Relaxed structures: NpNi2Si2

In NpNi2Si2, one Si atom in 16 was replaced by Al or Pb. All runs used one cell of 40 atoms, in which the atoms and the lattice relaxed.

NpNi2Si2 (I4/mmm), spin-polarized, relaxed in PBEsol:
{"group": "I4/mmm", "cell": {"a": 3.869, "c": 9.613}, "sites": [["Ni", "4d", 0, 0.5, 0.25], ["Np", "2a", 0, 0, 0], ["Si", "4e", 0, 0, 0.3763]]}

Al substituting for Si in NpNi2Si2 (I4/mmm), 1 in 16, spin-polarized, relaxed in PBEsol:
{"group": "I4mm", "cell": {"a": 7.751, "c": 19.289}, "sites": [["Al", "2a", 0, 0, 0.8159], ["Ni", "8d", 0, 0.2493, 0.3746], ["Ni", "8d", 0, 0.2496, 0.1245], ["Ni", "8d", 0, 0.2498, 0.6246], ["Ni", "8d", 0, 0.2602, 0.8776], ["Np", "2a", 0, 0, 0.5001], ["Np", "2a", 0, 0, 0.9993], ["Np", "4b", 0, 0.5, 0.0009], ["Np", "8c", 0.2489, 0.2489, 0.2491], ["Si", "2a", 0, 0, 0.1876], ["Si", "2a", 0, 0, 0.3115], ["Si", "2a", 0, 0, 0.6873], ["Si", "4b", 0, 0.5, 0.187], ["Si", "4b", 0, 0.5, 0.3106], ["Si", "8c", 0.2493, 0.2493, 0.4383], ["Si", "8c", 0.2498, 0.2498, 0.5617]]}

Pb substituting for Si in NpNi2Si2 (I4/mmm), 1 in 16, spin-polarized, relaxed in PBEsol:
{"group": "I4mm", "cell": {"a": 7.824, "c": 19.292}, "sites": [["Ni", "8d", 0, 0.2449, 0.3735], ["Ni", "8d", 0, 0.2497, 0.1235], ["Ni", "8d", 0, 0.2511, 0.6243], ["Ni", "8d", 0, 0.2879, 0.8834], ["Np", "2a", 0, 0, 0.0006], ["Np", "2a", 0, 0, 0.4998], ["Np", "4b", 0, 0.5, 0.0023], ["Np", "8c", 0.2457, 0.2457, 0.2473], ["Pb", "2a", 0, 0, 0.8219], ["Si", "2a", 0, 0, 0.1855], ["Si", "2a", 0, 0, 0.31], ["Si", "2a", 0, 0, 0.6825], ["Si", "4b", 0, 0.5, 0.1855], ["Si", "4b", 0, 0.5, 0.3074], ["Si", "8c", 0.2481, 0.2481, 0.4382], ["Si", "8c", 0.2488, 0.2488, 0.5621]]}
